Cubic Pb2FeCoO6 from first principles

This crystal was modelled from Sr2FeCoO6 (R-3m) by replacing Sr by Pb.

We optimised the atoms and lattice with plane-wave LDA in GPAW, keeping the symmetry. We then ran r2SCAN (VASP) on the result. For comparison we relaxed it with the machine-learned potential PET-OMat-S and PBEsol (VASP).

Computing times, on virtual CPUs of a shared server
Method | k-points | One run
LDA (GPAW) | 8×8×8 | 2.5 min on 8 CPUs
PBEsol (VASP) | 8×8×8 | not given
r2SCAN (VASP) | 8×8×8 | not given
PET-OMat-S | n/a | under 1 s on 1 CPU
One run is the wall time to compute the 10-atom cell from scratch, at fixed geometry with those k-points, plus any analysis of its bands, orbitals and charges, which differs between methods.

A machine-learned potential finds that this structure, once disturbed, distorts and gains at least 78 meV per atom. The density of states is a broadened average over interpolated bands, and can be 20% or more from the value at the Fermi level itself. LDA often misses the gap of magnetic compounds like this one. The spins were started parallel, and another order may lie lower.

Property | Method and value
Formation energy (eV/atom) | LDA gives −1.286, PBEsol gives −1.092
Spin moment per atom (μB) | LDA gives 0.48, r2SCAN gives 0.60, PBEsol gives 0.55
Volume per atom (Å³) | LDA gives 10.60, PET-OMat-S gives 11.71, PBEsol gives 11.00
Bulk modulus (GPa) | PET-OMat-S gives 121
Density of states at E_F (states/eV per atom) | LDA gives 0.61, r2SCAN gives 0.48, PBEsol gives 0.58

It has no band gap in LDA, and the states at the Fermi level are mainly Co d and O p.

At 0 K, PET-OMat-S finds it unstable, with imaginary vibration at the zone centre (down to 177i cm⁻¹).

The crystal is cubic (Fm-3m). Its primitive cell in extended XYZ format, in Å:
10
Lattice="-2.6563 1.5336 4.3377 0 -3.0672 4.3377 2.6563 1.5336 4.3377" pbc="T T T"
O -1.329 -0.767 7.592
O 0 -1.535 5.421
O -1.329 0.767 5.421
O 1.329 0.767 5.421
O 0 1.535 7.592
O 1.329 -0.767 7.592
Fe 0 0 0
Co 0 0 6.507
Pb 0 0 9.76
Pb 0 0 3.253